Relaxed structures: Ag2GaSnSe4

One point defect at a time was put into Ag2GaSnSe4: Ag vacancy (site 2 of 2); Ga-on-Sn antisite. The perfect cell has 40 atoms. Its lattice was held, and the atoms relaxed.

Ag2GaSnSe4 (I-4), relaxed in r2SCAN+D3(BJ):
{"group": "I-4", "cell": {"a": 6.049, "c": 11.802}, "sites": [["Ag", "2a", 0, 0, 0], ["Ag", "2d", 0, 0.5, 0.75], ["Ga", "2b", 0, 0, 0.5], ["Se", "8g", 0.2268, 0.2403, 0.6157], ["Sn", "2c", 0, 0.5, 0.25]]}

A neutral Ag vacancy (site 2 of 2) in Ag2GaSnSe4 (I-4), 40-atom cell, relaxed in r2SCAN:
{"group": "I-4", "cell": {"a": 13.607, "c": 11.869}, "sites": [["Ag", "2d", 0, 0.5, 0.75], ["Ag", "8g", 0.0873, 0.2003, 0.251], ["Ag", "8g", 0.114, 0.6877, 0.4942], ["Ga", "2c", 0, 0.5, 0.25], ["Ga", "8g", 0.0944, 0.1898, 0.7507], ["Se", "8g", 0.0437, 0.8457, 0.6185], ["Se", "8g", 0.0443, 0.3615, 0.3707], ["Se", "8g", 0.045, 0.3336, 0.8652], ["Se", "8g", 0.0476, 0.8904, 0.1276], ["Se", "8g", 0.2384, 0.2475, 0.6449], ["Sn", "2b", 0, 0, 0.5], ["Sn", "8g", 0.1024, 0.7159, 0.0099]]}

A neutral Ag vacancy (site 2 of 2) in Ag2GaSnSe4 (I-4), 40-atom cell, relaxed in PBEsol:
{"group": "I-4", "cell": {"a": 13.407, "c": 11.876}, "sites": [["Ag", "2d", 0, 0.5, 0.75], ["Ag", "8g", 0.0889, 0.1983, 0.2512], ["Ag", "8g", 0.1146, 0.6882, 0.4936], ["Ga", "2c", 0, 0.5, 0.25], ["Ga", "8g", 0.0926, 0.1902, 0.7508], ["Se", "8g", 0.0424, 0.8981, 0.1286], ["Se", "8g", 0.0432, 0.358, 0.3701], ["Se", "8g", 0.0457, 0.3369, 0.8669], ["Se", "8g", 0.0477, 0.843, 0.6181], ["Se", "8g", 0.2399, 0.2478, 0.6447], ["Sn", "2b", 0, 0, 0.5], ["Sn", "8g", 0.1021, 0.7177, 0.0126]]}

A neutral Ag vacancy (site 2 of 2) in Ag2GaSnSe4 (I-4), 40-atom cell, relaxed in r2SCAN+D3(BJ):
{"group": "I-4", "cell": {"a": 13.526, "c": 11.802}, "sites": [["Ag", "2d", 0, 0.5, 0.75], ["Ag", "8g", 0.0868, 0.2003, 0.2513], ["Ag", "8g", 0.1169, 0.6859, 0.4929], ["Ga", "2c", 0, 0.5, 0.25], ["Ga", "8g", 0.0912, 0.1892, 0.751], ["Se", "8g", 0.0426, 0.3333, 0.8665], ["Se", "8g", 0.0439, 0.3612, 0.3715], ["Se", "8g", 0.0449, 0.8961, 0.1278], ["Se", "8g", 0.0457, 0.8445, 0.6167], ["Se", "8g", 0.2368, 0.2477, 0.6472], ["Sn", "2b", 0, 0, 0.5], ["Sn", "8g", 0.1045, 0.7178, 0.0118]]}

A neutral Ga-on-Sn antisite in Ag2GaSnSe4 (I-4), 40-atom cell, relaxed in r2SCAN:
{"group": "I-4", "cell": {"a": 13.607, "c": 11.869}, "sites": [["Ag", "2b", 0, 0, 0.5], ["Ag", "2c", 0, 0.5, 0.25], ["Ag", "8g", 0.1014, 0.1985, 0.7617], ["Ag", "8g", 0.1056, 0.6975, 0.008], ["Ga", "2a", 0, 0, 0], ["Ga", "2d", 0, 0.5, 0.75], ["Ga", "8g", 0.1008, 0.1922, 0.2416], ["Se", "8g", 0.0358, 0.8558, 0.1178], ["Se", "8g", 0.0395, 0.36, 0.8707], ["Se", "8g", 0.0547, 0.8567, 0.6371], ["Se", "8g", 0.055, 0.3343, 0.3567], ["Se", "8g", 0.2442, 0.7551, 0.8652], ["Sn", "8g", 0.0988, 0.7009, 0.4998]]}

A neutral Ga-on-Sn antisite in Ag2GaSnSe4 (I-4), 40-atom cell, relaxed in PBEsol:
{"group": "I-4", "cell": {"a": 13.407, "c": 11.876}, "sites": [["Ag", "2b", 0, 0, 0.5], ["Ag", "2c", 0, 0.5, 0.25], ["Ag", "8g", 0.1008, 0.1988, 0.7603], ["Ag", "8g", 0.1057, 0.6985, 0.007], ["Ga", "2a", 0, 0, 0], ["Ga", "2d", 0, 0.5, 0.75], ["Ga", "8g", 0.1003, 0.193, 0.2423], ["Se", "8g", 0.0381, 0.3571, 0.8707], ["Se", "8g", 0.0393, 0.8545, 0.1187], ["Se", "8g", 0.0525, 0.8579, 0.6367], ["Se", "8g", 0.0565, 0.338, 0.3581], ["Se", "8g", 0.2435, 0.7526, 0.8648], ["Sn", "8g", 0.0989, 0.7007, 0.5001]]}

A neutral Ga-on-Sn antisite in Ag2GaSnSe4 (I-4), 40-atom cell, relaxed in r2SCAN+D3(BJ):
{"group": "I-4", "cell": {"a": 13.526, "c": 11.802}, "sites": [["Ag", "2b", 0, 0, 0.5], ["Ag", "2c", 0, 0.5, 0.25], ["Ag", "8g", 0.1018, 0.1988, 0.7627], ["Ag", "8g", 0.1064, 0.6972, 0.0092], ["Ga", "2a", 0, 0, 0], ["Ga", "2d", 0, 0.5, 0.75], ["Ga", "8g", 0.1009, 0.1918, 0.2414], ["Se", "8g", 0.036, 0.8556, 0.1176], ["Se", "8g", 0.0385, 0.3597, 0.8713], ["Se", "8g", 0.0538, 0.8567, 0.6373], ["Se", "8g", 0.0544, 0.3342, 0.3563], ["Se", "8g", 0.2439, 0.7545, 0.865], ["Sn", "8g", 0.0991, 0.7009, 0.5001]]}
